Relaxed structures: HfZrGe2O8

Biaxial strain was applied to HfZrGe2O8 in the (100) plane. Positive strain is tensile. The atoms and the rest of the lattice relaxed, so that the only stress is the imposed one.

HfZrGe2O8 (I-4), relaxed in PBE (VASP):
{"group": "I-4", "cell": {"a": 4.901, "c": 10.644}, "sites": [["Ge", "2a", 0, 0, 0], ["Ge", "2d", 0, 0.5, 0.75], ["Hf", "2b", 0, 0, 0.5], ["O", "8g", 0.1729, 0.2311, 0.6676], ["O", "8g", 0.1759, 0.7314, 0.0812], ["Zr", "2c", 0, 0.5, 0.25]]}

HfZrGe2O8 (I-4), +1% biaxial strain in the (100) plane, relaxed in PBE (VASP):
{"group": "C2", "cell": {"a": 6.928, "b": 10.75, "c": 4.864, "beta": 134.4}, "sites": [["Ge", "2a", 0, 0.9987, 0], ["Ge", "2b", 0, 0.7513, 0.5], ["Hf", "2a", 0, 0.5008, 0], ["O", "4c", 0.1723, 0.6683, 0.4028], ["O", "4c", 0.1754, 0.0804, 0.9063], ["O", "4c", 0.2314, 0.3317, 0.0568], ["O", "4c", 0.2316, 0.4195, 0.554], ["Zr", "2b", 0, 0.2493, 0.5]]}

HfZrGe2O8 (I-4), +2% biaxial strain in the (100) plane, relaxed in PBE (VASP):
{"group": "C2", "cell": {"a": 6.929, "b": 10.856, "c": 4.828, "beta": 133.83}, "sites": [["Ge", "2a", 0, 0.9975, 0], ["Ge", "2b", 0, 0.7524, 0.5], ["Hf", "2a", 0, 0.5016, 0], ["O", "4c", 0.1719, 0.6691, 0.4018], ["O", "4c", 0.1751, 0.0796, 0.9054], ["O", "4c", 0.2318, 0.4204, 0.5525], ["O", "4c", 0.2318, 0.3309, 0.0554], ["Zr", "2b", 0, 0.2486, 0.5]]}

HfZrGe2O8 (I-4), +3% biaxial strain in the (100) plane, relaxed in PBE (VASP):
{"group": "C2", "cell": {"a": 6.935, "b": 10.963, "c": 4.793, "beta": 133.29}, "sites": [["Ge", "2a", 0, 0.9966, 0], ["Ge", "2b", 0, 0.7532, 0.5], ["Hf", "2a", 0, 0.5027, 0], ["O", "4c", 0.1717, 0.6699, 0.4011], ["O", "4c", 0.175, 0.0788, 0.9049], ["O", "4c", 0.2321, 0.4214, 0.5509], ["O", "4c", 0.2324, 0.3298, 0.0539], ["Zr", "2b", 0, 0.2478, 0.5]]}

HfZrGe2O8 (I-4), +3% biaxial strain in the (100) plane, other dimensions held, relaxed in PBE (VASP):
{"group": "C2", "cell": {"a": 7.035, "b": 10.963, "c": 4.901, "beta": 134.15}, "sites": [["Ge", "2a", 0, 0.0014, 0], ["Ge", "2b", 0, 0.2487, 0.5], ["Hf", "2a", 0, 0.4984, 0], ["O", "4c", 0.1724, 0.3295, 0.943], ["O", "4c", 0.1758, 0.9218, 0.4459], ["O", "4c", 0.2312, 0.5779, 0.9102], ["O", "4c", 0.2312, 0.6709, 0.4072], ["Zr", "2b", 0, 0.7512, 0.5]]}
